Relaxed structures: La8Bi4SbTe3

One point defect at a time was put into La8Bi4SbTe3: Te vacancy; La vacancy (next to 3 Bi and 3 Te); Bi vacancy (site 2 of 2). The perfect cell has 32 atoms. Its lattice was held, and the atoms relaxed.

La8Bi4SbTe3 (R-3m), relaxed in r2SCAN:
{"group": "R-3m", "cell": {"a": 9.324, "c": 22.786}, "sites": [["Bi", "3a", 0, 0, 0], ["Bi", "9e", 0, 0.5, 0], ["La", "6c", 0, 0, 0.2511], ["La", "18h", 0.0038, 0.5019, 0.2501], ["Sb", "3b", 0, 0, 0.5], ["Te", "9d", 0, 0.5, 0.5]]}

La8Bi4SbTe3 (R-3m), relaxed in PBEsol:
{"group": "R-3m", "cell": {"a": 9.183, "c": 22.408}, "sites": [["Bi", "3a", 0, 0, 0], ["Bi", "9e", 0, 0.5, 0], ["La", "6c", 0, 0, 0.2503], ["La", "18h", 0.003, 0.5015, 0.2495], ["Sb", "3b", 0, 0, 0.5], ["Te", "9d", 0, 0.5, 0.5]]}

A neutral Te vacancy in La8Bi4SbTe3 (R-3m), 32-atom cell, relaxed in r2SCAN:
{"group": "C2/m", "cell": {"a": 16.151, "b": 9.324, "c": 16.116, "beta": 109.51}, "sites": [["Bi", "4i", 0.2484, 0, 0.7465], ["Bi", "4i", 0.2491, 0.5, 0.749], ["Bi", "8j", 0.0002, 0.2507, 0.2511], ["La", "4i", 0.1227, 0.5, 0.8743], ["La", "4i", 0.1235, 0, 0.3758], ["La", "4i", 0.1241, 0, 0.873], ["La", "4i", 0.1253, 0.5, 0.3741], ["La", "8j", 0.1233, 0.2484, 0.6236], ["La", "8j", 0.1242, 0.2527, 0.1254], ["Sb", "2b", 0, 0.5, 0], ["Sb", "2c", 0, 0, 0.5], ["Te", "2a", 0, 0, 0], ["Te", "4e", 0.25, 0.25, 0], ["Te", "4f", 0.25, 0.25, 0.5]]}

A neutral Te vacancy in La8Bi4SbTe3 (R-3m), 32-atom cell, relaxed in PBEsol:
{"group": "C2/m", "cell": {"a": 15.906, "b": 9.183, "c": 15.852, "beta": 109.54}, "sites": [["Bi", "4i", 0.2482, 0.5, 0.2459], ["Bi", "4i", 0.2492, 0, 0.249], ["Bi", "8j", 0.0002, 0.2494, 0.7511], ["La", "4i", 0.1234, 0, 0.3751], ["La", "4i", 0.1243, 0.5, 0.8767], ["La", "4i", 0.1246, 0.5, 0.3744], ["La", "4i", 0.1255, 0, 0.8752], ["La", "8j", 0.1231, 0.2508, 0.1229], ["La", "8j", 0.1241, 0.2479, 0.6245], ["Sb", "2b", 0, 0.5, 0], ["Sb", "2c", 0, 0, 0.5], ["Te", "2d", 0, 0.5, 0.5], ["Te", "4e", 0.25, 0.25, 0], ["Te", "4f", 0.25, 0.25, 0.5]]}

A neutral La vacancy (next to 3 Bi and 3 Te) in La8Bi4SbTe3 (R-3m), 32-atom cell, relaxed in r2SCAN:
{"group": "R3m", "cell": {"a": 9.324, "c": 45.571}, "sites": [["Bi", "3a", 0, 0, 0.4999], ["Bi", "3a", 0, 0, 0.9999], ["Bi", "9b", 0.002, 0.501, 0.9998], ["Bi", "9b", 0.0031, 0.5015, 0.5005], ["La", "3a", 0, 0, 0.1266], ["La", "3a", 0, 0, 0.3744], ["La", "3a", 0, 0, 0.6252], ["La", "9b", 0.0041, 0.502, 0.3748], ["La", "9b", 0.0048, 0.5024, 0.8743], ["La", "9b", 0.1669, 0.3338, 0.9574], ["La", "9b", 0.1707, 0.3414, 0.4595], ["Sb", "3a", 0, 0, 0.2499], ["Sb", "3a", 0, 0, 0.7498], ["Te", "9b", 0.0041, 0.502, 0.2502], ["Te", "9b", 0.167, 0.3341, 0.0834]]}

A neutral La vacancy (next to 3 Bi and 3 Te) in La8Bi4SbTe3 (R-3m), 32-atom cell, relaxed in PBEsol:
{"group": "R3m", "cell": {"a": 9.183, "c": 44.817}, "sites": [["Bi", "3a", 0, 0, 0.4998], ["Bi", "3a", 0, 0, 0.9999], ["Bi", "9b", 0.0017, 0.5009, 0.9998], ["Bi", "9b", 0.0073, 0.5037, 0.5009], ["La", "3a", 0, 0, 0.1268], ["La", "3a", 0, 0, 0.375], ["La", "3a", 0, 0, 0.6246], ["La", "9b", 0.0032, 0.5016, 0.3751], ["La", "9b", 0.0039, 0.5019, 0.8746], ["La", "9b", 0.1668, 0.3336, 0.9572], ["La", "9b", 0.1698, 0.3396, 0.459], ["Sb", "3a", 0, 0, 0.2498], ["Sb", "3a", 0, 0, 0.7498], ["Te", "9b", 0.0007, 0.5003, 0.7502], ["Te", "9b", 0.0013, 0.5007, 0.2497]]}

A neutral Bi vacancy (site 2 of 2) in La8Bi4SbTe3 (R-3m), 32-atom cell, relaxed in r2SCAN:
{"group": "C2/m", "cell": {"a": 16.151, "b": 9.324, "c": 16.116, "beta": 109.51}, "sites": [["Bi", "2a", 0, 0, 0], ["Bi", "2b", 0, 0.5, 0], ["Bi", "2d", 0, 0.5, 0.5], ["Bi", "4e", 0.25, 0.25, 0], ["Bi", "4f", 0.25, 0.25, 0.5], ["La", "4i", 0.1252, 0.5, 0.8753], ["La", "4i", 0.1265, 0, 0.3765], ["La", "4i", 0.1265, 0, 0.8742], ["La", "4i", 0.1274, 0.5, 0.3758], ["La", "8j", 0.1249, 0.2459, 0.6238], ["La", "8j", 0.1265, 0.2524, 0.1261], ["Sb", "4i", 0.2486, 0, 0.7486], ["Te", "4i", 0.2479, 0.5, 0.7457], ["Te", "8j", 0.0004, 0.2494, 0.2511]]}

A neutral Bi vacancy (site 2 of 2) in La8Bi4SbTe3 (R-3m), 32-atom cell, relaxed in PBEsol:
{"group": "C2/m", "cell": {"a": 15.906, "b": 9.183, "c": 15.852, "beta": 109.54}, "sites": [["Bi", "2a", 0, 0, 0], ["Bi", "2b", 0, 0.5, 0], ["Bi", "2d", 0, 0.5, 0.5], ["Bi", "4e", 0.25, 0.25, 0], ["Bi", "4f", 0.25, 0.25, 0.5], ["La", "4i", 0.125, 0.5, 0.8741], ["La", "4i", 0.1254, 0, 0.3758], ["La", "4i", 0.1258, 0, 0.8734], ["La", "4i", 0.1265, 0.5, 0.3748], ["La", "8j", 0.1246, 0.2457, 0.6242], ["La", "8j", 0.1267, 0.2515, 0.127], ["Sb", "4i", 0.2488, 0, 0.7487], ["Te", "4i", 0.2476, 0.5, 0.7447], ["Te", "8j", 0.0003, 0.2496, 0.251]]}
